Relaxed structures: Cu2ZnSnSe4

In Cu2ZnSnSe4 at 4 GPa, every Sn atom was replaced by Ti, Ge or Hf. Each began in the structure of Cu2ZnSnSe4, and the atoms and the lattice relaxed at 4 GPa within its symmetry.

Cu2ZnSnSe4 (I-42m), at 4 GPa, relaxed in r2SCAN (VASP):
{"group": "I-42m", "cell": {"a": 5.588, "c": 11.215}, "sites": [["Cu", "4d", 0, 0.5, 0.25], ["Se", "8i", 0.2401, 0.2401, 0.8653], ["Sn", "2b", 0, 0, 0.5], ["Zn", "2a", 0, 0, 0]]}

Cu2ZnTiSe4 (I-42m), at 4 GPa, relaxed in r2SCAN (VASP):
{"group": "I-42m", "cell": {"a": 5.546, "c": 10.868}, "sites": [["Cu", "4d", 0, 0.5, 0.25], ["Se", "8i", 0.2481, 0.2481, 0.3715], ["Ti", "2b", 0, 0, 0.5], ["Zn", "2a", 0, 0, 0]]}

Cu2ZnTiSe4 (I-42m), at 4 GPa, relaxed in PBEsol (VASP):
{"group": "I-42m", "cell": {"a": 5.517, "c": 10.755}, "sites": [["Cu", "4d", 0, 0.5, 0.25], ["Se", "8i", 0.2482, 0.2482, 0.3707], ["Ti", "2b", 0, 0, 0.5], ["Zn", "2a", 0, 0, 0]]}

Cu2ZnGeSe4 (I-42m), at 4 GPa, relaxed in r2SCAN (VASP):
{"group": "I-42m", "cell": {"a": 5.483, "c": 11.005}, "sites": [["Cu", "4d", 0, 0.5, 0.25], ["Ge", "2b", 0, 0, 0.5], ["Se", "8i", 0.2458, 0.2458, 0.3707], ["Zn", "2a", 0, 0, 0]]}

Cu2ZnGeSe4 (I-42m), at 4 GPa, relaxed in PBEsol (VASP):
{"group": "I-42m", "cell": {"a": 5.468, "c": 10.914}, "sites": [["Cu", "4d", 0, 0.5, 0.25], ["Ge", "2b", 0, 0, 0.5], ["Se", "8i", 0.2472, 0.2472, 0.3692], ["Zn", "2a", 0, 0, 0]]}

Cu2ZnHfSe4 (I-42m), at 4 GPa, relaxed in r2SCAN (VASP):
{"group": "I-42m", "cell": {"a": 5.631, "c": 10.975}, "sites": [["Cu", "4d", 0, 0.5, 0.25], ["Hf", "2b", 0, 0, 0.5], ["Se", "8i", 0.2434, 0.2434, 0.8682], ["Zn", "2a", 0, 0, 0]]}

Cu2ZnHfSe4 (I-42m), at 4 GPa, relaxed in PBEsol (VASP):
{"group": "I-42m", "cell": {"a": 5.599, "c": 10.873}, "sites": [["Cu", "4d", 0, 0.5, 0.25], ["Hf", "2b", 0, 0, 0.5], ["Se", "8i", 0.2426, 0.2426, 0.867], ["Zn", "2a", 0, 0, 0]]}
